Relaxed structures: SiGe7

Biaxial strain was applied to SiGe7 in the (110) plane. Positive strain is tensile. The atoms and the rest of the lattice relaxed, so that the only stress is the imposed one.

SiGe7 (P-43m), relaxed in AM05 (SIESTA):
{"group": "P-43m", "cell": {"a": 5.687}, "sites": [["Ge", "3c", 0, 0.5, 0.5], ["Ge", "4e", 0.2468, 0.2468, 0.7532], ["Si", "1a", 0, 0, 0]]}

SiGe7 (P-43m), -2% biaxial strain in the (110) plane, relaxed in PBEsol (GPAW):
{"group": "Cmm2", "cell": {"a": 7.833, "b": 8.079, "c": 5.539}, "sites": [["Ge", "2b", 0, 0.5, 0.9969], ["Ge", "4c", 0.25, 0.25, 0.4977], ["Ge", "4d", 0.2475, 0, 0.2493], ["Ge", "4e", 0, 0.2468, 0.7552], ["Si", "2a", 0, 0, 0.9987]]}

SiGe7 (P-43m), -2% biaxial strain in the (110) plane, relaxed in r2SCAN (GPAW):
{"group": "Cmm2", "cell": {"a": 7.828, "b": 8.066, "c": 5.536}, "sites": [["Ge", "2b", 0, 0.5, 0.9974], ["Ge", "4c", 0.25, 0.25, 0.4979], ["Ge", "4d", 0.2476, 0, 0.2493], ["Ge", "4e", 0, 0.2471, 0.7547], ["Si", "2a", 0, 0, 0.9987]]}

SiGe7 (P-43m), -1% biaxial strain in the (110) plane, relaxed in PBEsol (GPAW):
{"group": "Cmm2", "cell": {"a": 7.913, "b": 8.033, "c": 5.595}, "sites": [["Ge", "2b", 0, 0.5, 0.9986], ["Ge", "4c", 0.25, 0.25, 0.4989], ["Ge", "4d", 0.2473, 0, 0.2482], ["Ge", "4e", 0, 0.247, 0.7539], ["Si", "2a", 0, 0, 0.9994]]}

SiGe7 (P-43m), -1% biaxial strain in the (110) plane, relaxed in r2SCAN (GPAW):
{"group": "Cmm2", "cell": {"a": 7.908, "b": 8.025, "c": 5.592}, "sites": [["Ge", "2b", 0, 0.5, 0.9988], ["Ge", "4c", 0.25, 0.25, 0.499], ["Ge", "4d", 0.2474, 0, 0.2482], ["Ge", "4e", 0, 0.2472, 0.7536], ["Si", "2a", 0, 0, 0.9994]]}

SiGe7 (P-43m), +1% biaxial strain in the (110) plane, relaxed in PBEsol (GPAW):
{"group": "Cmm2", "cell": {"a": 7.957, "b": 8.073, "c": 5.708}, "sites": [["Ge", "2b", 0, 0.5, 0.9988], ["Ge", "4c", 0.25, 0.25, 0.4991], ["Ge", "4d", 0.2473, 0, 0.2481], ["Ge", "4e", 0, 0.247, 0.7537], ["Si", "2a", 0, 0, 0.9994]]}

SiGe7 (P-43m), +1% biaxial strain in the (110) plane, relaxed in r2SCAN (GPAW):
{"group": "Cmm2", "cell": {"a": 7.956, "b": 8.068, "c": 5.705}, "sites": [["Ge", "2b", 0, 0.5, 0.999], ["Ge", "4c", 0.25, 0.25, 0.4992], ["Ge", "4d", 0.2474, 0, 0.2482], ["Ge", "4e", 0, 0.2473, 0.7534], ["Si", "2a", 0, 0, 0.9994]]}

SiGe7 (P-43m), +2% biaxial strain in the (110) plane, relaxed in PBEsol (GPAW):
{"group": "Cmm2", "cell": {"a": 7.926, "b": 8.153, "c": 5.765}, "sites": [["Ge", "2b", 0, 0.5, 0.9979], ["Ge", "4c", 0.25, 0.25, 0.4981], ["Ge", "4d", 0.2473, 0, 0.249], ["Ge", "4e", 0, 0.247, 0.7546], ["Si", "2a", 0, 0, 0.9986]]}

SiGe7 (P-43m), +2% biaxial strain in the (110) plane, relaxed in r2SCAN (GPAW):
{"group": "Cmm2", "cell": {"a": 7.928, "b": 8.148, "c": 5.762}, "sites": [["Ge", "2b", 0, 0.5, 0.9981], ["Ge", "4c", 0.25, 0.25, 0.4985], ["Ge", "4d", 0.2475, 0, 0.2488], ["Ge", "4e", 0, 0.2472, 0.7541], ["Si", "2a", 0, 0, 0.999]]}

SiGe7 (P-43m), +2% biaxial strain in the (110) plane, relaxed in AM05 (SIESTA):
{"group": "Cmm2", "cell": {"a": 7.983, "b": 8.204, "c": 5.801}, "sites": [["Ge", "2b", 0, 0.5, 0.9982], ["Ge", "4c", 0.25, 0.25, 0.4983], ["Ge", "4d", 0.2469, 0, 0.2485], ["Ge", "4e", 0, 0.2468, 0.7549], ["Si", "2a", 0, 0, 0.9986]]}

SiGe7 (P-43m), +2% biaxial strain in the (110) plane, other dimensions held, relaxed in PBEsol (GPAW):
{"group": "Cmm2", "cell": {"a": 7.993, "b": 8.153, "c": 5.765}, "sites": [["Ge", "2b", 0, 0.5, 0.9985], ["Ge", "4c", 0.25, 0.25, 0.4987], ["Ge", "4d", 0.2472, 0, 0.2485], ["Ge", "4e", 0, 0.2471, 0.7541], ["Si", "2a", 0, 0, 0.999]]}

SiGe7 (P-43m), +2% biaxial strain in the (110) plane, other dimensions held, relaxed in r2SCAN (GPAW):
{"group": "Cmm2", "cell": {"a": 7.988, "b": 8.148, "c": 5.762}, "sites": [["Ge", "2b", 0, 0.5, 0.9987], ["Ge", "4c", 0.25, 0.25, 0.4989], ["Ge", "4d", 0.2474, 0, 0.2484], ["Ge", "4e", 0, 0.2472, 0.7537], ["Si", "2a", 0, 0, 0.9993]]}
